Co2AuCuN (P4/mmm)

Co2AuCuN was modelled from Mn2AuCuN (P4/mmm) by replacing Mn by Co.

Method
VASP relaxed the cell in PBEsol, with PBE PAW potentials (N, Co, Cu, Au), a 520 eV cutoff, Gaussian smearing of 0.1 eV. A copy was also relaxed with the machine-learned potential PET-OMat-S.

Computing times, on virtual CPUs of a shared Intel Xeon server
Method | k-points | One run
PBEsol (VASP) | 8×8×4 | not given
r2SCAN (VASP) | 8×8×4 | not given
PET-OMat-S | n/a | under 1 s on 1 CPU
PBEsol+DMFT (w2dynamics) | 16×16×14 | 9.9 min on 8 CPUs
One run is the wall time to compute the 10-atom cell from scratch, at fixed geometry with those k-points, plus any analysis of its bands, orbitals and charges, which differs between methods. DMFT's k-points and times are for primitive cells, which can have fewer atoms, and one run covers its bands and all the iterations of its loop.

The anisotropy is the energy with the spins across an axis, as a mean over such directions, less that with them along it. Here that axis is the magnetic structure's main axis of symmetry. It is the spin-orbit part alone, with no dipolar or shape energy, for a perfectly ordered crystal at 0 K, from the magnetic force theorem on a finer k-mesh than the one listed (in the first method, 18×18×8). In tests on 17 metals, PBEsol gave the measured sign for 16, but came within a factor of two for only 10. Bulk Co2AuCuN was computed with one antiparallel order, which can lower its symmetry. At its relaxed geometry under PBEsol, the parallel order ends about 55 meV per magnetic atom lower, so the moment, gap and stability given are not the ground state's.

Structure
The crystal is tetragonal (P4/mmm). Its 10-atom cell in extended XYZ format, in Å:
10
Lattice="3.6825 0 0 0 3.6825 0 0 0 8.092" pbc="T T T"
N 0 0 2.023
N 0 0 6.069
Co 0 1.841 2.023
Co 1.841 0 2.023
Co 0 1.841 6.069
Co 1.841 0 6.069
Cu 0 0 0
Cu 0 0 4.046
Au 1.841 1.841 0
Au 1.841 1.841 4.046

Properties
Property | Method and value
Formation energy (eV/atom) | PBEsol gives 0.024, PET-OMat-S gives 0.053
Volume per atom (Å³) | PBEsol gives 10.97, PET-OMat-S gives 11.52
Magnetocrystalline anisotropy (positive for an easy axis), in meV/atom | PBEsol gives 0.037
Magnetocrystalline anisotropy per volume (positive for an easy axis), in MJ/m³ | PBEsol gives 0.55

It has no band gap in PBEsol, and the states at the Fermi level are mainly Co d. In GPAW, PBEsol gives a formation energy of 0.067 eV/atom. BEEF-vdW in the program VASP disagrees on the formation energy, giving 0.177 eV/atom. The hybrid HSE06 in the program VASP has no result, as it failed a test of convergence. Dynamical mean-field theory (PBEsol+DMFT in w2dynamics; U = 8.1 eV and J = 0.88 eV on Co d; a static U of 6 eV on N p) describes the paramagnet at 600 K. Such results depend on U and J, and some true Mott insulators stay metals. The paramagnet is a metal whose quasiparticles are damped, so its mass enhancement is rough. It has a mass enhancement of 3.3 and unscreened d moments of up to 0.9 μB.

Stability
At 0 K, PET-OMat-S finds no imaginary vibration in a supercell of 40 atoms. In PBEsol it is unstable against its elements.